Relaxed structures: FeSi2

In FeSi2, one Si atom in 16 (site 2 of 2) was replaced by Be, Pd or Ir. All runs used one cell of 24 atoms, in which the atoms and the lattice relaxed.

Be substituting for Si (site 2 of 2) in FeSi2 (Cmce), 1 in 16, spin-polarized, relaxed in r2SCAN:
24
Lattice="4.8955 -3.8726 -0.0177 4.8711 3.8416 0.0381 0.0163 0.056 7.7515" pbc="T T T"
Fe 7.646 -0.02 0.02
Si 6.124 1.723 0.448
Si 3.625 1.751 0.413
Fe 4.863 -2.385 1.416
Si 3.649 -0.367 1.727
Si 6.105 -0.425 1.848
Si 8.512 -0.372 2.137
Si 1.233 -0.281 2.147
Fe 4.857 1.474 2.451
Si 3.709 -2.139 3.453
Be 6.127 -2.133 3.49
Fe 2.862 -0.009 3.867
Fe 7.012 0.008 3.915
Si 3.581 2.143 4.285
Si 6.136 2.107 4.262
Fe 4.903 -1.412 5.298
Si 1.26 0.414 5.578
Si 8.548 0.345 5.65
Si 3.671 0.414 6.029
Si 6.146 0.398 6.025
Fe 4.907 2.413 6.318
Si 3.638 -1.705 7.361
Si 6.157 -1.701 7.39
Fe 2.124 0.055 7.734

Be substituting for Si (site 2 of 2) in FeSi2 (Cmce), 1 in 16, spin-polarized, relaxed in PBEsol:
24
Lattice="4.8862 -3.8632 -0.0079 4.8633 3.834 0.0161 0.0065 0.024 7.7207" pbc="T T T"
Fe 7.641 -0.025 0.011
Si 3.615 1.737 0.391
Si 6.116 1.718 0.427
Fe 4.852 -2.381 1.414
Si 3.634 -0.365 1.731
Si 6.093 -0.438 1.815
Si 8.51 -0.374 2.122
Si 1.239 -0.27 2.152
Fe 4.865 1.459 2.427
Si 3.725 -2.117 3.464
Be 6.139 -2.142 3.492
Fe 2.833 -0.033 3.863
Fe 6.989 0.01 3.867
Si 3.557 2.109 4.243
Si 6.125 2.101 4.248
Fe 4.865 -1.456 5.324
Si 1.243 0.408 5.548
Si 8.526 0.334 5.612
Si 3.655 0.371 5.984
Si 6.117 0.351 5.978
Fe 4.885 2.384 6.276
Si 3.617 -1.729 7.32
Si 6.132 -1.732 7.334
Fe 2.098 0.019 7.705

Pd substituting for Si (site 2 of 2) in FeSi2 (Cmce), 1 in 16, relaxed in r2SCAN:
24
Lattice="4.9513 -3.8419 -0.008 4.9906 3.8921 -0.044 -0.041 -0.0363 7.8001" pbc="T T T"
Fe 2.145 0.013 0.001
Si 3.71 1.765 0.348
Si 6.253 1.764 0.303
Fe 4.919 -2.319 1.426
Si 6.251 -0.296 1.713
Si 3.701 -0.309 1.767
Si 1.225 -0.376 2.097
Si 8.681 -0.297 2.057
Fe 4.994 1.525 2.378
Si 3.683 -2.111 3.519
Pd 6.188 -2.098 3.524
Fe 7.207 0.103 3.804
Fe 2.831 -0.021 3.919
Si 3.735 2.127 4.238
Si 6.246 2.123 4.246
Fe 4.824 -1.523 5.474
Si 8.648 0.353 5.634
Si 1.213 0.29 5.685
Si 6.194 0.287 5.925
Si 3.685 0.344 6.05
Fe 4.942 2.35 6.291
Si 3.614 -1.766 7.423
Si 6.176 -1.747 7.42
Fe 7.747 -0.011 7.738

Pd substituting for Si (site 2 of 2) in FeSi2 (Cmce), 1 in 16, relaxed in PBEsol:
24
Lattice="4.9376 -3.8506 -0.0102 4.9657 3.8865 -0.0437 -0.0424 -0.0337 7.7854" pbc="T T T"
Fe 2.128 0.011 -0.003
Si 6.225 1.754 0.313
Si 3.691 1.761 0.354
Fe 4.899 -2.334 1.412
Si 6.218 -0.325 1.72
Si 3.688 -0.316 1.758
Si 1.22 -0.369 2.103
Si 8.648 -0.312 2.056
Fe 4.976 1.514 2.376
Si 3.682 -2.117 3.502
Pd 6.171 -2.129 3.509
Fe 7.17 0.097 3.801
Fe 2.838 -0.037 3.91
Si 3.703 2.123 4.225
Si 6.224 2.121 4.243
Fe 4.808 -1.516 5.456
Si 8.615 0.345 5.621
Si 1.206 0.299 5.66
Si 6.168 0.289 5.919
Si 3.671 0.348 6.04
Fe 4.918 2.355 6.279
Si 3.594 -1.766 7.401
Si 6.151 -1.752 7.397
Fe 7.718 -0.02 7.724

Pd substituting for Si (site 2 of 2) in FeSi2 (Cmce), 1 in 16, relaxed in HSE06:
24
Lattice="4.9333 -3.8084 -0.0103 4.9815 3.8698 -0.0403 -0.04 -0.03 7.7755" pbc="T T T"
Fe 2.131 0.013 0.005
Si 6.243 1.757 0.307
Si 3.701 1.759 0.357
Fe 4.905 -2.303 1.406
Si 6.244 -0.274 1.706
Si 3.69 -0.3 1.76
Si 8.656 -0.283 2.047
Si 1.22 -0.384 2.084
Fe 4.979 1.512 2.396
Si 3.667 -2.09 3.502
Pd 6.17 -2.073 3.495
Fe 7.183 0.115 3.787
Fe 2.831 0.005 3.904
Si 3.732 2.126 4.242
Si 6.227 2.113 4.242
Fe 4.799 -1.5 5.441
Si 8.621 0.363 5.617
Si 1.209 0.294 5.673
Si 6.18 0.29 5.906
Si 3.671 0.351 6.033
Fe 4.935 2.344 6.299
Si 3.602 -1.745 7.387
Si 6.161 -1.721 7.39
Fe 7.739 0.007 7.713

Pd substituting for Si (site 2 of 2) in FeSi2 (Cmce), 1 in 16, relaxed in HSE12:
24
Lattice="4.9254 -3.7954 -0.0096 4.9753 3.8589 -0.0375 -0.0374 -0.0279 7.7609" pbc="T T T"
Fe 2.127 0.013 0.007
Si 6.235 1.753 0.31
Si 3.697 1.756 0.36
Fe 4.9 -2.298 1.4
Si 6.24 -0.265 1.705
Si 3.684 -0.296 1.757
Si 8.644 -0.279 2.045
Si 1.219 -0.387 2.079
Fe 4.971 1.507 2.4
Si 3.662 -2.081 3.495
Pd 6.163 -2.063 3.485
Fe 7.174 0.118 3.781
Fe 2.83 0.013 3.897
Si 3.731 2.123 4.241
Si 6.217 2.107 4.238
Fe 4.792 -1.494 5.427
Si 8.609 0.363 5.61
Si 1.209 0.295 5.666
Si 6.174 0.29 5.897
Si 3.666 0.351 6.022
Fe 4.931 2.339 6.297
Si 3.598 -1.738 7.37
Si 6.156 -1.712 7.375
Fe 7.732 0.012 7.701

Ir substituting for Si (site 2 of 2) in FeSi2 (Cmce), 1 in 16, spin-polarized, relaxed in r2SCAN (doubtful):
24
Lattice="4.9582 -3.8642 -0.0192 4.9725 3.8824 -0.0242 -0.0344 -0.0051 7.8136" pbc="T T T"
Si 6.235 1.755 0.335
Si 3.695 1.768 0.356
Fe 4.907 -2.333 1.413
Si 3.699 -0.318 1.741
Si 6.229 -0.357 1.76
Si 1.222 -0.344 2.095
Si 8.66 -0.328 2.066
Fe 4.994 1.527 2.386
Ir 6.209 -2.198 3.536
Si 3.729 -2.143 3.506
Fe 7.185 0.079 3.849
Fe 2.869 -0.014 3.91
Si 3.714 2.146 4.248
Si 6.234 2.105 4.261
Fe 4.856 -1.486 5.463
Si 1.204 0.337 5.681
Si 8.634 0.356 5.669
Si 6.196 0.316 5.98
Si 3.688 0.364 6.073
Fe 4.942 2.377 6.304
Si 3.612 -1.743 7.419
Si 6.173 -1.731 7.435
Fe 2.104 0.011 7.795
Fe 7.731 0.005 7.774

Ir substituting for Si (site 2 of 2) in FeSi2 (Cmce), 1 in 16, spin-polarized, relaxed in PBEsol:
24
Lattice="4.9328 -3.8607 -0.0142 4.9457 3.8775 -0.0217 -0.0283 -0.0076 7.7976" pbc="T T T"
Si 6.201 1.746 0.349
Si 3.671 1.762 0.365
Fe 4.88 -2.343 1.403
Si 3.679 -0.323 1.744
Si 6.193 -0.371 1.771
Si 1.212 -0.353 2.098
Si 8.617 -0.33 2.078
Fe 4.963 1.513 2.395
Ir 6.179 -2.197 3.511
Si 3.704 -2.133 3.496
Fe 2.849 -0.012 3.903
Fe 7.149 0.08 3.862
Si 3.686 2.141 4.247
Si 6.214 2.111 4.262
Fe 4.856 -1.477 5.435
Si 1.209 0.332 5.665
Si 8.603 0.358 5.66
Si 6.17 0.327 5.978
Si 3.675 0.361 6.053
Fe 4.919 2.374 6.303
Si 3.602 -1.741 7.396
Si 6.149 -1.731 7.414
Fe 2.089 0.003 7.781
Fe 7.704 0.004 7.767
